Trigonal Al6N4PAs from first principles

Al6N4PAs was built from Ga6N4PAs (P3m1; itself made from GaN by substitution) by replacing Ga by Al.

We optimised the atoms and lattice with plane-wave r2SCAN in our DFT code, keeping the symmetry. For comparison we relaxed it with PBEsol (our DFT code) and the machine-learned potential PET-OMAD-S.

Computing times, on virtual CPUs of a shared AMD EPYC server
Method | k-points | One run
r2SCAN (our DFT code) | 10×10×2 | 53 s on 1 CPU
r2SCAN (VASP) | 10×10×2 | not given
PBEsol (our DFT code) | 10×10×2 | 27 s on 1 CPU
MGGAC (VASP) | 10×10×2 | not given
r2SCAN+D4 (our DFT code) | 10×10×2 | 34 s on 1 CPU
HSE06 (VASP) | 10×10×2 | not given
PET-OMAD-S | n/a | under 1 s on 1 CPU
One run is the wall time to compute the 12-atom cell from scratch, at fixed geometry with those k-points, plus any analysis of its bands, orbitals and charges, which differs between methods. HSE06 (VASP) takes its exact exchange from every second k-point along each axis.

The formation energy's elemental references include orthorhombic P. The density of states is a broadened average over interpolated bands, and can be 20% or more from the value at the Fermi level itself.

data_Al6N4PAs
_symmetry_space_group_name_H-M 'P3m1'
_symmetry_Int_Tables_number 156
_cell_length_a 3.355
_cell_length_b 3.355
_cell_length_c 16.662
_cell_angle_alpha 90
_cell_angle_beta 90
_cell_angle_gamma 120
loop_
_atom_site_label
_atom_site_fract_x
_atom_site_fract_y
_atom_site_fract_z
N1 0.3333 0.6667 0.2585
N2 0 0 0.1154
N3 0.3333 0.6667 0.9721
N4 0 0 0.8286
P1 0 0 0.4306
Al1 0.3333 0.6667 0.1451
Al2 0 0 0.288
Al3 0.3333 0.6667 0.4947
Al4 0 0 0.7151
Al5 0.3333 0.6667 0.8589
Al6 0 0 0.0021
As1 0.3333 0.6667 0.6409

At 0 K, PET-OMAD-S finds no imaginary vibration in a supercell of 48 atoms.

Property | r2SCAN | PBEsol | PET-OMAD-S
Formation energy (eV/atom) | −0.955 | −0.833 | −0.868
Volume per atom (Å³) | 13.54 | 13.49 | 13.38
Bulk modulus (GPa) | n/a | n/a | 121
Density of states within 0.4 eV of E_F (states/eV per atom) | 0.07 | 0.14 | n/a
Highest phonon at Γ (cm⁻¹) | n/a | 764 | 763

It has no band gap in r2SCAN. It has none in HSE06 either. TM in the program VASP has no result, as its relaxation didn't settle in 14 steps.